Orthorhombic HfV3Mo2Ge4 from first principles

This crystal was modelled from Hf2MoGe2 (P4/mbm) by replacing 75% of the Hf by Zr in an ordered pattern, then replacing Zr by V.

How was it computed?
Structure relaxed by r2SCAN in the program VASP. Relaxed separately: PBEsol (GPAW) and the machine-learned potential PET-OMat-S.

Computing times, on virtual CPUs of a shared Intel Xeon server
Method | k-points | One run
r2SCAN (VASP) | 5×5×9 | not given
r2SCAN (GPAW) | 5×5×9 | 2 min on 8 CPUs
PBEsol (GPAW) | 5×5×9 | 2.8 min on 2 CPUs
OFR2 (VASP) | 5×5×9 | not given
PET-OMat-S | n/a | under 1 s on 1 CPU
One run is the wall time to compute the 10-atom cell from scratch, at fixed geometry with those k-points, plus any analysis of its bands, orbitals and charges, which differs between methods.

The density of states is a broadened average over interpolated bands, and can be 20% or more from the value at the Fermi level itself.

Where are the atoms?
data_HfV3Mo2Ge4
_symmetry_space_group_name_H-M 'Amm2'
_symmetry_Int_Tables_number 38
_cell_length_a 3.443
_cell_length_b 9.27
_cell_length_c 9.512
_cell_angle_alpha 90
_cell_angle_beta 90
_cell_angle_gamma 90
loop_
_atom_site_label
_atom_site_fract_x
_atom_site_fract_y
_atom_site_fract_z
Ge1 0.5 0.1405 0.0097
Ge2 0.5 0 0.6227
Ge3 0.5 0 0.3622
Mo1 0.5 0.2506 0.2542
V1 0 0.1621 0.493
Hf1 0 0 0.8313
V2 0 0 0.1698

What does the calculation predict?
Property | Method and value
Formation energy (eV/atom) | r2SCAN gives −0.262, PBEsol gives −0.295, PET-OMat-S gives −0.240
Volume per atom (Å³) | r2SCAN gives 15.18, PBEsol gives 14.99, PET-OMat-S gives 15.45
Bulk modulus (GPa) | PET-OMat-S gives 165
Density of states at E_F (states/eV per atom) | r2SCAN gives 0.75, PBEsol gives 0.84

It has no band gap in r2SCAN, and the states at the Fermi level are mainly V d and Mo d.

What is known of its stability?
At 0 K, PET-OMat-S finds no imaginary vibration in a supercell of 20 atoms.